Relaxed structures: Au5Ag2

Films of Au5Ag2 were cut with (001), (100) or (110) faces. Each has the bulk's composition, and bare surfaces. Indices refer to the conventional cell of the ordered crystal (C2/c). On the hexagonal axes of the simpler crystal in which Ag and Au aren't told apart, (001) is of the type {11-23}, (100) is of the type {11-24} and (110) is of the type {31-42}. The in-plane lattice was held at the bulk's, and all atoms relaxed.

The (001) surface of Au5Ag2 (C2/c), 14.9 Å film, relaxed in r2SCAN:
28
Lattice="5.0297 0 0 -2.5148 6.4588 0 0 0 27.3735" pbc="T T F"
Au 1.619 1.94 6.662
Ag -1.599 5.7 7.031
Au -0.884 2.946 7.46
Au 3.413 0.234 7.959
Au 1.631 4.04 8.459
Ag 0.808 1.18 9.186
Au -0.838 4.862 9.637
Au 3.322 2.145 10.23
Ag 1.659 5.842 10.695
Au 0.831 3.105 11.271
Au 1.671 0.34 11.787
Au 3.347 4.097 12.344
Ag 4.192 1.305 12.881
Au 0.831 5.042 13.42
Au 1.684 2.268 13.953
Ag -1.678 6.005 14.493
Au -0.832 3.213 15.03
Au 3.359 0.511 15.586
Au 1.684 4.205 16.103
Ag 0.856 1.468 16.678
Au -0.807 5.165 17.143
Au 3.353 2.448 17.737
Ag 1.707 6.13 18.187
Au 0.884 3.27 18.914
Au 1.616 0.618 19.414
Au -1.631 4.364 19.913
Ag 4.113 1.61 20.343
Au 0.895 5.37 20.711

The (001) surface of Au5Ag2 (C2/c), 14.9 Å film, relaxed in PBEsol:
28
Lattice="4.973 0 0 -2.4865 6.384 0 0 0 27.3735" pbc="T T F"
Au 1.612 1.91 6.721
Ag -1.594 5.625 7.103
Au -0.866 2.903 7.532
Au 3.367 0.213 8.034
Au 1.623 3.962 8.544
Ag 0.801 1.155 9.222
Au -0.825 4.808 9.682
Au 3.286 2.115 10.253
Ag 1.644 5.775 10.737
Au 0.822 3.064 11.292
Au 1.655 0.337 11.812
Au 3.309 4.04 12.356
Ag 4.147 1.292 12.889
Au 0.821 4.98 13.422
Au 1.666 2.245 13.951
Ag -1.66 5.934 14.485
Au -0.823 3.186 15.018
Au 3.318 0.504 15.562
Au 1.665 4.162 16.082
Ag 0.842 1.45 16.637
Au -0.799 5.11 17.121
Au 3.311 2.417 17.692
Ag 1.686 6.07 18.152
Au 0.863 3.263 18.829
Au 1.606 0.629 19.339
Au -1.621 4.322 19.842
Ag 4.08 1.601 20.271
Au 0.875 5.315 20.652

The (100) surface of Au5Ag2 (C2/c), 12.8 Å film, relaxed in r2SCAN:
28
Lattice="5.0297 0 0 0 7.5438 0 0 0 24.8273" pbc="T T F"
Au 3.412 1.274 6.617
Au 1.618 5.046 6.617
Au 0.899 0.138 7.26
Au 4.13 3.91 7.26
Ag 1.609 2.759 8.187
Ag 3.421 6.531 8.187
Au 4.226 1.66 9.225
Au 0.804 5.432 9.225
Ag 1.695 0.53 10.089
Ag 3.335 4.301 10.089
Au 0.85 3.183 11.016
Au 4.18 6.955 11.016
Au 3.354 2.073 11.936
Au 1.675 5.845 11.936
Au 0.839 0.971 12.891
Au 4.19 4.743 12.891
Au 1.665 3.633 13.811
Au 3.365 7.405 13.811
Ag 4.21 2.515 14.738
Ag 0.82 6.287 14.738
Au 1.711 1.384 15.602
Au 3.319 5.156 15.602
Ag 4.123 0.286 16.64
Ag 0.906 4.058 16.64
Au 3.414 2.906 17.567
Au 1.616 6.678 17.567
Au 0.897 1.77 18.211
Au 4.132 5.542 18.211

The (100) surface of Au5Ag2 (C2/c), 12.8 Å film, relaxed in PBEsol:
28
Lattice="4.973 0 0 0 7.4628 0 0 0 24.8273" pbc="T T F"
Au 3.361 1.257 6.668
Au 1.612 4.989 6.668
Au 0.877 0.132 7.332
Au 4.096 3.863 7.332
Ag 1.601 2.732 8.244
Ag 3.372 6.463 8.244
Au 4.176 1.646 9.251
Au 0.797 5.377 9.251
Ag 1.675 0.529 10.116
Ag 3.298 4.26 10.116
Au 0.837 3.154 11.032
Au 4.136 6.886 11.032
Au 3.315 2.054 11.945
Au 1.658 5.785 11.945
Au 0.829 0.958 12.883
Au 4.144 4.689 12.883
Au 1.65 3.589 13.796
Au 3.323 7.32 13.796
Ag 4.161 2.483 14.712
Ag 0.812 6.214 14.712
Au 1.689 1.366 15.576
Au 3.284 5.097 15.576
Ag 4.087 0.28 16.583
Ag 0.886 4.011 16.583
Au 3.364 2.88 17.495
Au 1.609 6.611 17.495
Au 0.875 1.754 18.159
Au 4.098 5.486 18.159

The (110) surface of Au5Ag2 (C2/c), 9.3 Å film, relaxed in r2SCAN:
28
Lattice="7.5438 0.0029 0 -0.2398 6.927 0 0 0 22.0608" pbc="T T F"
Au 0.099 3.957 6.77
Au 5.061 2.857 7.07
Au 5.444 5.633 7.254
Ag 2.799 4.534 7.497
Au 3.59 0.501 7.769
Ag 0.684 6.326 8.08
Au 1.36 2.165 8.433
Au 6.254 1.001 8.79
Ag 6.575 3.892 9.301
Au 3.909 2.729 9.623
Ag 4.303 5.659 9.836
Au 1.681 4.481 10.192
Au 2.293 0.428 10.456
Au 6.972 6.238 10.856
Au 0.09 2.137 11.205
Au 5.009 1.021 11.605
Au 5.381 3.894 11.869
Ag 2.759 2.717 12.225
Au 3.153 5.647 12.437
Ag 0.487 4.484 12.76
Au 1.048 0.447 13.271
Au 5.703 6.211 13.628
Ag 6.378 2.05 13.981
Au 3.712 0.948 14.292
Ag 4.264 3.841 14.564
Au 1.618 2.743 14.807
Au 2.001 5.518 14.99
Au 6.963 4.419 15.291

The (110) surface of Au5Ag2 (C2/c), 9.3 Å film, relaxed in PBEsol:
28
Lattice="7.4628 0 0 -0.2399 6.8469 0 0 0 22.0608" pbc="T T F"
Au 0.079 3.9 6.797
Au 4.98 2.82 7.098
Au 5.375 5.57 7.297
Ag 2.75 4.484 7.546
Au 3.523 0.489 7.816
Ag 0.641 6.237 8.141
Au 1.319 2.139 8.469
Au 6.16 0.997 8.829
Ag 6.491 3.849 9.303
Au 3.856 2.703 9.63
Ag 4.251 5.588 9.851
Au 1.652 4.43 10.205
Au 2.269 0.422 10.47
Au 6.892 6.158 10.871
Au 0.091 2.118 11.19
Au 4.954 1.007 11.59
Au 5.331 3.846 11.856
Ag 2.732 2.688 12.209
Au 3.127 5.573 12.431
Ag 0.492 4.427 12.758
Au 1.063 0.432 13.231
Au 5.664 6.137 13.592
Ag 6.342 2.039 13.92
Au 3.7 0.94 14.245
Ag 4.233 3.792 14.515
Au 1.608 2.706 14.763
Au 2.003 5.456 14.963
Au 6.904 4.376 15.264
